Relaxed structures: Ca2N

In Ca2N, every N atom was replaced by C, O or P. Each began in the structure of Ca2N, and the atoms and the lattice relaxed within its symmetry.

Ca2N (R-3m), relaxed in vdW-DF-cx (SIESTA):
{"group": "R-3m", "cell": {"a": 3.562, "c": 18.85}, "sites": [["Ca", "6c", 0, 0, 0.2667], ["N", "3a", 0, 0, 0]]}

Ca2O (R-3m), relaxed in vdW-DF-cx (SIESTA):
{"group": "R-3m", "cell": {"a": 3.506, "c": 17.671}, "sites": [["Ca", "6c", 0, 0, 0.2558], ["O", "3a", 0, 0, 0]]}

Ca2P (R-3m), relaxed in r2SCAN+rVV10 (VASP):
{"group": "R-3m", "cell": {"a": 4.208, "c": 20.37}, "sites": [["Ca", "6c", 0, 0, 0.2621], ["P", "3a", 0, 0, 0]]}

Ca2P (R-3m), relaxed in vdW-DF-cx (SIESTA):
{"group": "R-3m", "cell": {"a": 4.174, "c": 19.588}, "sites": [["Ca", "6c", 0, 0, 0.2585], ["P", "3a", 0, 0, 0]]}

Ca2O (R-3m), held on the lattice of Ca2N, relaxed in vdW-DF-cx (SIESTA):
{"group": "R-3m", "cell": {"a": 3.562, "c": 18.85}, "sites": [["Ca", "6c", 0, 0, 0.2582], ["O", "3a", 0, 0, 0]]}
